Crystal record: Ti2WCN2 (P3m1)

Ti2WCN2 was modelled from Ti2MoCN2 (P3m1; itself made from TiN by substitution) by replacing Mo by W.

How was it computed?
We optimised the atoms and lattice with plane-wave PBEsol in VASP, keeping the symmetry. For comparison we relaxed it with the machine-learned potential PET-OMAD-S.

Computing times, on virtual CPUs of a shared server
Method | k-points | One run
PBEsol (VASP) | 14×14×5 | 90 s on 1 CPU
MS2 (VASP) | 14×14×5 | 3 min on 2 CPUs
PET-OMAD-S | n/a | under 1 s on 1 CPU
One run is the wall time to compute the 6-atom cell from scratch, at fixed geometry with those k-points, plus any analysis of its bands, orbitals and charges, which differs between methods.

A machine-learned potential finds that this structure, once disturbed, distorts and gains at least 22 meV per atom. The density of states is a broadened average over interpolated bands, and can be 20% or more from the value at the Fermi level itself. The formation energy's elemental references include diamond-cubic C.

What does the calculation predict?
Property | Method and value
Formation energy (eV/atom) | PBEsol gives −1.167, PET-OMAD-S gives −1.166
Volume per atom (Å³) | PBEsol gives 9.68, PET-OMAD-S gives 9.68
Bulk modulus (GPa) | PET-OMAD-S gives 274
Density of states at E_F (states/eV per atom) | PBEsol gives 0.45

It has no band gap in PBEsol, and the states at the Fermi level are mainly Ti d and W d.

What is known of its stability?
At 0 K, PET-OMAD-S finds it unstable, with imaginary vibration in a supercell of 24 atoms (down to 196i cm⁻¹).

Where are the atoms?
The crystal is trigonal (P3m1). Its primitive cell in POSCAR format:
Ti2WCN2
1.0
3.0053 0 0
-1.5026 2.6027 0
0 0 7.428
C N Ti W
1 2 2 1
Direct
0.6667 0.3333 0.8367
0.3333 0.6667 0.1689
0 0 0.4908
0 0 0.0008
0.6667 0.3333 0.3309
0.3333 0.6667 0.6719